Relaxed structures: GaPO4

Shear strain was applied to GaPO4 between [1-100] and [0001]. The strain is the decrease of the right angle between them, in hundredths of a radian. Only the atoms relaxed in the strained cells.

GaPO4 (P3121), +1.5% shear strain between [1-100] and [0001], relaxed in PBE (VASP):
{"group": "C2", "cell": {"a": 8.677, "b": 5.01, "c": 11.257, "beta": 90.86}, "sites": [["Ga", "2a", 0, 0.4567, 0], ["Ga", "4c", 0.2322, 0.7716, 0.6665], ["O", "4c", 0.05, 0.6388, 0.6058], ["O", "4c", 0.0735, 0.66, 0.1253], ["O", "4c", 0.1325, 0.2771, 0.4588], ["O", "4c", 0.1548, 0.2511, 0.9377], ["O", "4c", 0.2037, 0.11, 0.7259], ["O", "4c", 0.2065, 0.0628, 0.2058], ["P", "2b", 0, 0.4603, 0.5], ["P", "4c", 0.2318, 0.7701, 0.1668]]}

GaPO4 (P3121), +3% shear strain between [1-100] and [0001], relaxed in PBE (VASP):
{"group": "C2", "cell": {"a": 8.678, "b": 5.01, "c": 11.257, "beta": 91.72}, "sites": [["Ga", "2a", 0, 0.4529, 0], ["Ga", "4c", 0.2342, 0.7735, 0.6664], ["O", "4c", 0.0517, 0.6375, 0.6057], ["O", "4c", 0.0745, 0.6594, 0.1245], ["O", "4c", 0.1315, 0.2756, 0.4582], ["O", "4c", 0.154, 0.2502, 0.9362], ["O", "4c", 0.2032, 0.1123, 0.7244], ["O", "4c", 0.2067, 0.0645, 0.2046], ["P", "2b", 0, 0.4588, 0.5], ["P", "4c", 0.2326, 0.7712, 0.1669]]}

GaPO4 (P3121), +4.5% shear strain between [1-100] and [0001], relaxed in PBE (VASP):
{"group": "C2", "cell": {"a": 8.679, "b": 5.01, "c": 11.259, "beta": 92.58}, "sites": [["Ga", "2a", 0, 0.449, 0], ["Ga", "4c", 0.2362, 0.7754, 0.6663], ["O", "4c", 0.0534, 0.6364, 0.6057], ["O", "4c", 0.0754, 0.6586, 0.1238], ["O", "4c", 0.1305, 0.2745, 0.4575], ["O", "4c", 0.1532, 0.2495, 0.9348], ["O", "4c", 0.2025, 0.1143, 0.723], ["O", "4c", 0.2069, 0.066, 0.2034], ["P", "2b", 0, 0.4575, 0.5], ["P", "4c", 0.2334, 0.7721, 0.167]]}
